Crystal record: Tl2AsF5 (I4mm)

This crystal was modelled from Cs2AsF5 (I4mm) by replacing Cs by Tl.

How was it computed?
HSE06: hybrid DFT (our DFT code), gave the structure
G0W0@LDA: many-body GW (ABINIT), at the HSE06 geometry
r2SCAN: meta-GGA DFT (our DFT code), relaxed for itself

Computing times, on virtual CPUs of a shared AMD EPYC server
Method | k-points | One run
HSE06 (our DFT code) | 5×5×5 | 64 s on 2 CPUs
r2SCAN (our DFT code) | 5×5×5 | 28 s on 1 CPU
rSCAN (GPAW) | 5×5×5 | not given
SCAN+rVV10 (VASP) | 5×5×5 | not given
DD-PBE0 (VASP) | 3×3×3 | not given
G0W0@LDA (ABINIT) | 2×2×2 | not given
G0W0+BSE (VASP) | 5×5×5 | not given
One run is the wall time to compute the 8-atom cell from scratch, at fixed geometry with those k-points, plus any analysis of its bands, orbitals and charges, which differs between methods. One run of DD-PBE0 (VASP) leaves out the run for its permittivity. The time of a method with +BSE in its name includes its semilocal bands and screening, but not the run whose gap it borrows.

A machine-learned potential finds that this structure, once disturbed, distorts and gains at least 13 meV per atom. The G0W0@LDA k-mesh misses a band edge, which was reached by a step of 0.22 eV along the r2SCAN bands. Spin-orbit coupling is left out of the properties listed below, though the crystal holds Tl.

Where are the atoms?
The crystal is tetragonal (I4mm). Its primitive cell in fractional coordinates:
a, b, c = 6.087, 6.087, 6.087 Å; α, β, γ = 115.91°, 115.91°, 97.25°
F 0.5453 0.5453 0
F 0.947 0.522 0
F 0.947 0.947 0.425
F 0.522 0.947 0
F 0.522 0.522 0.575
As 0.7644 0.7644 0
Tl 0.522 0.022 0.5
Tl 0.022 0.522 0.5

What does the calculation predict?
Band gap (eV): HSE06 gives 4.67, G0W0@LDA gives 5.78, r2SCAN gives 4.05
Formation energy (eV/atom): HSE06 gives −1.975, r2SCAN gives −2.063
Volume per atom (Å³): HSE06 gives 20.99, r2SCAN gives 19.18
Harmonic-mean electron mass (m_e): r2SCAN gives 0.623
Harmonic-mean hole mass (m_e): r2SCAN gives 4.19
Highest TO phonon at Γ (cm⁻¹): HSE06 gives 622, r2SCAN gives 606

In HSE06 the gap is indirect. Local-orbital LDA in the program SIESTA disagrees on the harmonic-mean hole mass, giving 1.23 m_e. LDA in our DFT code disagrees on the harmonic-mean hole mass, giving 2.55 m_e. Excitons were added by the Bethe-Salpeter equation (G0W0+BSE, in VASP), on PBEsol bands moved rigidly to the gap of G0W0@LDA. In tests, such excitons' binding energies lay up to 35% above those of published calculations. The ions are held still. In a polar crystal their screening weakens the real binding, at times severalfold if it is well under 1 eV. The equation's k-mesh and limited bands can put its refractive index 5% off, or 10% near the absorption edge. Too narrow a borrowed gap puts the excitons too low by as much, and an index too high. In G0W0+BSE, the lowest direct exciton's binding energy is 1.03 eV, the lowest bright exciton's energy is 4.87 eV and the mean refractive index at 589 nm is 1.80. The binding energy counts from the smallest direct gap, and that exciton is bright.

What is known of its stability?
At 0 K, HSE06 finds it unstable, with imaginary vibration at the zone centre (down to 36i cm⁻¹).